Relaxed structures: HfWN2

Shear strain was applied to HfWN2 between [0001] and [11-20]. The strain is the decrease of the right angle between them, in hundredths of a radian. Indices refer to the conventional cell of the ordered crystal (P-6m2). Only the atoms relaxed in the strained cells.

HfWN2 (P-6m2), +2.25% shear strain between [0001] and [11-20], relaxed in PBE:
{"group": "C2", "cell": {"a": 2.947, "b": 5.104, "c": 5.914, "beta": 91.29}, "sites": [["Hf", "2a", 0, 0.3336, 0], ["N", "4c", 0.0041, 0.6666, 0.7257], ["W", "2b", 0, 0.3333, 0.5]]}

HfWN2 (P-6m2), +4.5% shear strain between [0001] and [11-20], relaxed in PBE:
{"group": "C2", "cell": {"a": 2.947, "b": 5.104, "c": 5.915, "beta": 92.58}, "sites": [["Hf", "2a", 0, 0.3344, 0], ["N", "4c", 0.0084, 0.6662, 0.7254], ["W", "2b", 0, 0.3332, 0.5]]}

HfWN2 (P-6m2), +6.75% shear strain between [0001] and [11-20], relaxed in PBE:
{"group": "C2", "cell": {"a": 2.948, "b": 5.104, "c": 5.917, "beta": 93.87}, "sites": [["Hf", "2a", 0, 0.3357, 0], ["N", "4c", 0.0132, 0.6657, 0.7248], ["W", "2b", 0, 0.3329, 0.5]]}
